Relaxed structures: Ti8AlSb2

Films of Ti8AlSb2 were cut with (001), (100) or (110) faces. Each has the bulk's composition, and bare surfaces. Indices refer to the conventional cell of the ordered crystal (C2/m). The in-plane lattice was held at the bulk's, and all atoms relaxed.

The (001) surface of Ti8AlSb2 (C2/m), 12.7 Å film, relaxed in PBEsol:
22
Lattice="4.1209 0 0 -2.0605 7.2401 0 0 0 24.9301" pbc="T T F"
Ti 2.06 4.028 6.731
Sb 2.06 1.182 6.93
Ti 0 5.631 7.861
Ti 0 2.921 8.121
Ti 0 0.052 8.63
Al 2.06 4.537 9.354
Ti 2.06 1.758 9.74
Ti 0 6.07 10.58
Ti 0 3.337 10.853
Sb 0 0.59 11.403
Ti 2.06 4.61 12.153
Ti 2.06 1.847 12.777
Sb 0 5.866 13.527
Ti 0 3.119 14.077
Ti 0 0.386 14.35
Ti 2.06 4.698 15.19
Al 2.06 1.919 15.576
Ti 0 6.404 16.3
Ti 0 3.535 16.809
Ti 0 0.825 17.069
Sb 2.06 5.274 18
Ti 2.06 2.429 18.199

The (100) surface of Ti8AlSb2 (C2/m), 13.3 Å film, relaxed in PBEsol:
22
Lattice="4.1209 0 0 0 6.8974 0 0 0 25.2373" pbc="T T F"
Sb 0 6.101 6.464
Ti 2.06 1.164 7.045
Ti 0 3.344 7.459
Ti 2.06 5.408 8.189
Ti 0 0.935 8.782
Al 2.06 2.818 9.252
Ti 0 4.654 9.785
Ti 2.06 0.28 10.426
Ti 0 2.249 11.194
Ti 2.06 4.411 11.599
Sb 0 6.342 12.071
Sb 2.06 2.081 13.167
Ti 0 4.012 13.638
Ti 2.06 6.173 14.043
Ti 0 1.245 14.811
Ti 2.06 3.768 15.452
Al 0 5.605 15.986
Ti 2.06 0.591 16.455
Ti 0 3.015 17.048
Ti 2.06 5.079 17.778
Ti 0 0.361 18.192
Sb 2.06 2.322 18.774

The (110) surface of Ti8AlSb2 (C2/m), 11.8 Å film, relaxed in PBEsol:
33
Lattice="6.8974 0 0 -2.8075 6.9844 0 0 0 24.507" pbc="T T F"
Ti -0.992 6.928 6.841
Sb 0.761 4.805 6.997
Ti 3.422 5.753 7.312
Ti 5.195 3.541 7.668
Ti 2.426 2.552 7.789
Al -0.041 1.234 8.315
Ti 4.09 0.351 8.508
Ti -1.282 5.894 9.139
Sb 3.322 4.372 9.62
Ti 0.565 3.666 9.705
Ti 5.114 2.337 10.082
Ti 1.914 1.414 10.33
Ti 3.503 6.967 10.827
Sb 0.74 6.155 11.055
Ti -1.597 4.626 11.655
Ti 2.557 3.493 12.061
Al 0 2.432 12.254
Ti 4.341 1.371 12.446
Ti 1.597 0.238 12.852
Sb 3.35 5.693 13.452
Ti 0.587 4.881 13.68
Ti 4.984 3.45 14.177
Ti 1.783 2.527 14.425
Ti 6.332 1.198 14.802
Sb 3.575 0.492 14.887
Ti -1.525 5.954 15.368
Ti 2.808 4.513 15.999
Al 0.041 3.63 16.192
Ti 4.472 2.312 16.718
Ti 1.703 1.323 16.839
Ti 0.668 6.095 17.195
Sb 6.136 0.059 17.51
Ti -1.816 4.92 17.666
